ScRu2Ge2 (I4/mmm)

The starting structure is a calculated one from the Open Quantum Materials Database.

How was it computed?
The geometry is from r2SCAN (our DFT code, 500 eV cutoff) under symmetry constraints. Values from PBEsol (our DFT code), the machine-learned potential PET-MAD-S 1.6 and the hybrid HSE06 (our DFT code) follow a separate relaxation.

Computing times, on virtual CPUs of a shared AMD EPYC server
Method | k-points | One run
r2SCAN (our DFT code) | 9×9×9 | 38 s on 1 CPU
r2SCAN (VASP) | 9×9×9 | not given
PBEsol (our DFT code) | 9×9×9 | 25 s on 1 CPU
OFR2 (VASP) | 9×9×9 | not given
r2SCAN+rVV10 (our DFT code) | 9×9×9 | 24 s on 1 CPU
HSE06 (our DFT code) | 9×9×9 | 51 s on 8 CPUs
PET-MAD-S 1.6 | n/a | under 1 s on 1 CPU
PBEsol+DMFT (w2dynamics) | 8×8×8 | not given
One run is the wall time to compute the 5-atom cell from scratch, at fixed geometry with those k-points, plus any analysis of its bands, orbitals and charges, which differs between methods. DMFT's k-points and times are for primitive cells, which can have fewer atoms, and one run covers its bands and all the iterations of its loop.

HSE06 tends to make a metal's bands too wide and its moments too large, so a GGA is often nearer to measurement. The density of states is a broadened average over interpolated bands, and can be 20% or more from the value at the Fermi level itself. The k-mesh alone can make changes of about 3% in the density of states, so its trend here is hardly resolved.

What does the calculation predict?
Method | Formation energy (eV/atom) | Bulk modulus (GPa) | Density of states within 0.4 eV of E_F (states/eV per atom) | Shear modulus (GPa)
r2SCAN | −0.552 | n/a | 0.51 | n/a
PBEsol | −0.514 | 156 | 0.59 | 44
PET-MAD-S 1.6 | −0.552 | 150 | n/a | 48
HSE06 | −0.661 | 162 | 0.35 | 54

What is known of its stability?
At 0 K, PBEsol finds no imaginary vibration at the zone centre.

Where are the atoms?
data_ScRu2Ge2
_symmetry_space_group_name_H-M 'I4/mmm'
_symmetry_Int_Tables_number 139
_cell_length_a 4.194
_cell_length_b 4.194
_cell_length_c 9.567
_cell_angle_alpha 90
_cell_angle_beta 90
_cell_angle_gamma 90
loop_
_atom_site_label
_atom_site_fract_x
_atom_site_fract_y
_atom_site_fract_z
Sc1 0 0 0
Ge1 0 0 0.3718
Ru1 0 0.5 0.25